Relaxed structures: GaAl4Sb5

One point defect at a time was put into GaAl4Sb5: Al vacancy (site 1 of 4); Ga interstitial; Sb interstitial. The perfect cell has 30 atoms. Its lattice was held, and the atoms relaxed.

A neutral Al vacancy (site 1 of 4) in GaAl4Sb5 (Cm), 30-atom cell, spin-polarized, relaxed in PBE (VASP):
29
Lattice="-7.3032 -6.6147 0.0035 -7.3032 6.6147 0.0035 5.3159 0 -9.384" pbc="T T T"
Sb 0.679 -2.195 -8.912
Sb -6.917 0 -8.946
Sb 0.679 2.195 -8.912
Al -6.021 -2.163 -7.537
Al 1.432 0 -7.504
Al -6.021 2.163 -7.537
Sb -10.466 0 -7.273
Sb -3.337 -2.193 -7.037
Sb -3.337 2.193 -7.037
Ga -2.687 -4.474 -5.688
Ga -2.687 4.474 -5.688
Ga -2.627 0 -5.623
Sb -7.333 -2.219 -5.154
Sb -7.333 2.219 -5.154
Sb 0.046 0 -5.149
Al -6.656 0 -3.761
Al -6.652 -4.41 -3.683
Al -6.652 4.41 -3.683
Sb -3.968 -4.421 -3.289
Sb -3.975 0 -3.272
Sb -3.968 4.421 -3.289
Al -3.239 -2.197 -1.864
Al -3.239 2.197 -1.864
Al -10.677 0 -1.816
Sb -7.99 0 -1.393
Sb -7.897 -4.581 -1.274
Sb -7.897 4.581 -1.274
Al -7.303 -2.25 -0.003
Al -7.303 2.25 -0.003

A neutral Ga interstitial in GaAl4Sb5 (Cm), 30-atom cell, relaxed in PBE (VASP):
31
Lattice="-7.3032 -6.6147 0.0035 -7.3032 6.6147 0.0035 5.3159 0 -9.384" pbc="T T T"
Al -2.009 -2.186 -9.365
Al -9.204 0 -9.365
Al -2.009 2.186 -9.365
Sb 0.641 -2.232 -8.892
Sb -6.572 0 -8.9
Sb 0.641 2.232 -8.892
Al -5.961 -2.195 -7.48
Al -5.961 2.195 -7.48
Al 1.3 0 -7.427
Sb -3.317 -2.21 -7.03
Sb -10.592 0 -6.999
Sb -3.317 2.21 -7.03
Ga -2.672 0 -5.666
Ga -2.633 -4.392 -5.627
Ga -2.633 4.392 -5.627
Sb -7.294 -2.203 -5.154
Sb -7.294 2.203 -5.154
Sb -0.042 0 -5.116
Al -6.636 -4.403 -3.77
Al -6.67 0 -3.758
Al -6.636 4.403 -3.77
Sb -3.992 -4.453 -3.307
Sb -4.013 0 -3.332
Sb -3.992 4.453 -3.307
Al -3.348 -2.261 -1.921
Al -10.599 0 -1.874
Al -3.348 2.261 -1.921
Sb -7.941 -4.382 -1.416
Sb -7.957 0 -1.403
Sb -7.941 4.382 -1.416
Ga -2.662 0 -0.468

A neutral Sb interstitial in GaAl4Sb5 (Cm), 30-atom cell, relaxed in PBE (VASP):
31
Lattice="-7.3032 -6.6147 0.0035 -7.3032 6.6147 0.0035 5.3159 0 -9.384" pbc="T T T"
Al 5.264 -0.007 -9.345
Sb -6.666 0.042 -8.86
Sb 0.538 2.234 -8.942
Sb 0.555 -2.157 -8.773
Ga -3.628 -0.398 -7.657
Al 1.368 0.067 -7.562
Al -6.015 -2.232 -7.52
Al -5.941 2.274 -7.489
Sb -3.515 -3.367 -7.379
Sb -3.314 -6.406 -6.993
Sb -3.31 2.296 -7.006
Ga -2.654 4.555 -5.679
Sb -7.285 -2.135 -5.164
Sb -2.397 -0.815 -5.152
Sb 0.321 0.049 -5.077
Sb -7.13 2.256 -5.072
Ga -2.328 -3.509 -4.989
Al -6.578 -4.288 -3.755
Al -6.618 0.015 -3.718
Al -6.446 4.434 -3.676
Sb -3.831 4.466 -3.238
Sb -3.977 -4.338 -3.093
Sb -4.027 0.051 -2.97
Al -10.601 0.026 -1.792
Al -3.246 2.321 -1.775
Al -3.348 -2.177 -1.65
Sb -7.894 -4.439 -1.456
Sb -7.958 4.475 -1.454
Sb -7.954 0.034 -1.37
Al -7.351 -2.247 -0.02
Al -7.417 2.305 -0.008
